Relaxed structures: In2O3

Biaxial strain was applied to In2O3 in the (001) plane. Positive strain is tensile. The atoms and the rest of the lattice relaxed, so that the only stress is the imposed one.

In2O3 (Cmc21), relaxed in HSE06:
{"group": "Cmc2_1", "cell": {"a": 11.174, "b": 6.244, "c": 5.612}, "sites": [["In", "8b", 0.1622, 0.1681, 0.5163], ["O", "4a", 0, 0.2195, 0.3908], ["O", "8b", 0.2198, 0.1177, 0.8584]]}

In2O3 (Cmc21), relaxed in r2SCAN+rVV10:
{"group": "Cmc2_1", "cell": {"a": 11.238, "b": 6.037, "c": 5.477}, "sites": [["In", "8b", 0.1568, 0.1801, 0.5181], ["O", "4a", 0, 0.2413, 0.3653], ["O", "8b", 0.211, 0.1226, 0.8693]]}

In2O3 (Cmc21), -3% biaxial strain in the (001) plane, relaxed in HSE06:
{"group": "Cmc2_1", "cell": {"a": 10.836, "b": 6.058, "c": 5.707}, "sites": [["In", "8b", 0.1613, 0.1747, 0.5198], ["O", "4a", 0, 0.2497, 0.3835], ["O", "8b", 0.2127, 0.1193, 0.8585]]}

In2O3 (Cmc21), -3% biaxial strain in the (001) plane, relaxed in PBEsol:
{"group": "Cmc2_1", "cell": {"a": 10.733, "b": 6.097, "c": 5.667}, "sites": [["In", "8b", 0.1588, 0.1626, 0.5246], ["O", "4a", 0, 0.2184, 0.3543], ["O", "8b", 0.2115, 0.132, 0.8683]]}

In2O3 (Cmc21), -3% biaxial strain in the (001) plane, relaxed in r2SCAN:
{"group": "Cmc2_1", "cell": {"a": 10.827, "b": 6.045, "c": 5.655}, "sites": [["In", "8b", 0.159, 0.1757, 0.5219], ["O", "4a", 0, 0.2477, 0.3667], ["O", "8b", 0.2101, 0.1227, 0.8648]]}

In2O3 (Cmc21), -3% biaxial strain in the (001) plane, relaxed in r2SCAN+rVV10:
{"group": "Cmc2_1", "cell": {"a": 10.893, "b": 5.876, "c": 5.531}, "sites": [["In", "8b", 0.1557, 0.1941, 0.5196], ["O", "4a", 0, 0.2882, 0.3635], ["O", "8b", 0.2024, 0.1202, 0.8687]]}

In2O3 (Cmc21), -1.5% biaxial strain in the (001) plane, relaxed in HSE06:
{"group": "Cmc2_1", "cell": {"a": 11.003, "b": 6.151, "c": 5.666}, "sites": [["In", "8b", 0.1619, 0.1703, 0.5185], ["O", "4a", 0, 0.2313, 0.3863], ["O", "8b", 0.217, 0.1187, 0.8584]]}

In2O3 (Cmc21), -1.5% biaxial strain in the (001) plane, relaxed in PBEsol:
{"group": "Cmc2_1", "cell": {"a": 10.899, "b": 6.191, "c": 5.625}, "sites": [["In", "8b", 0.1596, 0.1622, 0.5235], ["O", "4a", 0, 0.2085, 0.3599], ["O", "8b", 0.217, 0.1261, 0.8666]]}

In2O3 (Cmc21), -1.5% biaxial strain in the (001) plane, relaxed in r2SCAN:
{"group": "Cmc2_1", "cell": {"a": 10.994, "b": 6.139, "c": 5.618}, "sites": [["In", "8b", 0.1595, 0.1692, 0.5218], ["O", "4a", 0, 0.2224, 0.3673], ["O", "8b", 0.2158, 0.1222, 0.8646]]}

In2O3 (Cmc21), -1.5% biaxial strain in the (001) plane, relaxed in r2SCAN+rVV10:
{"group": "Cmc2_1", "cell": {"a": 11.062, "b": 5.967, "c": 5.511}, "sites": [["In", "8b", 0.1564, 0.1848, 0.5192], ["O", "4a", 0, 0.2598, 0.363], ["O", "8b", 0.2072, 0.1227, 0.8694]]}

In2O3 (Cmc21), +1.5% biaxial strain in the (001) plane, relaxed in HSE06:
{"group": "Cmc2_1", "cell": {"a": 11.339, "b": 6.339, "c": 5.549}, "sites": [["In", "8b", 0.1625, 0.1669, 0.5132], ["O", "4a", 0, 0.2121, 0.3957], ["O", "8b", 0.2214, 0.1173, 0.859]]}

In2O3 (Cmc21), +1.5% biaxial strain in the (001) plane, relaxed in PBEsol:
{"group": "Cmc2_1", "cell": {"a": 11.231, "b": 6.38, "c": 5.498}, "sites": [["In", "8b", 0.1605, 0.1622, 0.5181], ["O", "4a", 0, 0.1982, 0.3694], ["O", "8b", 0.2211, 0.1216, 0.8673]]}

In2O3 (Cmc21), +1.5% biaxial strain in the (001) plane, relaxed in r2SCAN:
{"group": "Cmc2_1", "cell": {"a": 11.329, "b": 6.325, "c": 5.496}, "sites": [["In", "8b", 0.1604, 0.1663, 0.5164], ["O", "4a", 0, 0.2052, 0.3761], ["O", "8b", 0.2201, 0.12, 0.8656]]}

In2O3 (Cmc21), +1.5% biaxial strain in the (001) plane, relaxed in r2SCAN+rVV10:
{"group": "Cmc2_1", "cell": {"a": 11.398, "b": 6.149, "c": 5.426}, "sites": [["In", "8b", 0.1575, 0.1757, 0.5162], ["O", "4a", 0, 0.2248, 0.3688], ["O", "8b", 0.2145, 0.1217, 0.8695]]}

In2O3 (Cmc21), +3% biaxial strain in the (001) plane, relaxed in HSE06:
{"group": "Cmc2_1", "cell": {"a": 11.506, "b": 6.432, "c": 5.472}, "sites": [["In", "8b", 0.1624, 0.1664, 0.5096], ["O", "4a", 0, 0.207, 0.4004], ["O", "8b", 0.222, 0.1174, 0.8603]]}

In2O3 (Cmc21), +3% biaxial strain in the (001) plane, relaxed in PBEsol:
{"group": "Cmc2_1", "cell": {"a": 11.397, "b": 6.474, "c": 5.411}, "sites": [["In", "8b", 0.1605, 0.1629, 0.5142], ["O", "4a", 0, 0.1971, 0.3725], ["O", "8b", 0.2211, 0.1212, 0.8696]]}

In2O3 (Cmc21), +3% biaxial strain in the (001) plane, relaxed in r2SCAN:
{"group": "Cmc2_1", "cell": {"a": 11.496, "b": 6.419, "c": 5.413}, "sites": [["In", "8b", 0.1604, 0.1664, 0.5125], ["O", "4a", 0, 0.2023, 0.3802], ["O", "8b", 0.2205, 0.1199, 0.8674]]}

In2O3 (Cmc21), +3% biaxial strain in the (001) plane, relaxed in r2SCAN+rVV10:
{"group": "Cmc2_1", "cell": {"a": 11.567, "b": 6.239, "c": 5.343}, "sites": [["In", "8b", 0.1576, 0.1745, 0.5124], ["O", "4a", 0, 0.2183, 0.3718], ["O", "8b", 0.2153, 0.122, 0.8717]]}

In2O3 (Cmc21), +3% biaxial strain in the (001) plane, other dimensions held, relaxed in HSE06:
{"group": "Cmc2_1", "cell": {"a": 11.506, "b": 6.432, "c": 5.612}, "sites": [["In", "8b", 0.1642, 0.1637, 0.5097], ["O", "4a", 0, 0.2031, 0.414], ["O", "8b", 0.2246, 0.1162, 0.8534]]}

In2O3 (Cmc21), +3% biaxial strain in the (001) plane, other dimensions held, relaxed in PBEsol:
{"group": "Cmc2_1", "cell": {"a": 11.397, "b": 6.474, "c": 5.568}, "sites": [["In", "8b", 0.1627, 0.1599, 0.5151], ["O", "4a", 0, 0.1931, 0.3876], ["O", "8b", 0.2246, 0.1192, 0.8612]]}

In2O3 (Cmc21), +3% biaxial strain in the (001) plane, other dimensions held, relaxed in r2SCAN:
{"group": "Cmc2_1", "cell": {"a": 11.496, "b": 6.419, "c": 5.565}, "sites": [["In", "8b", 0.1625, 0.1636, 0.5133], ["O", "4a", 0, 0.1982, 0.3951], ["O", "8b", 0.2239, 0.1177, 0.8592]]}

In2O3 (Cmc21), +3% biaxial strain in the (001) plane, other dimensions held, relaxed in r2SCAN+rVV10:
{"group": "Cmc2_1", "cell": {"a": 11.567, "b": 6.239, "c": 5.485}, "sites": [["In", "8b", 0.1595, 0.1719, 0.5144], ["O", "4a", 0, 0.2128, 0.3856], ["O", "8b", 0.2198, 0.1178, 0.8628]]}
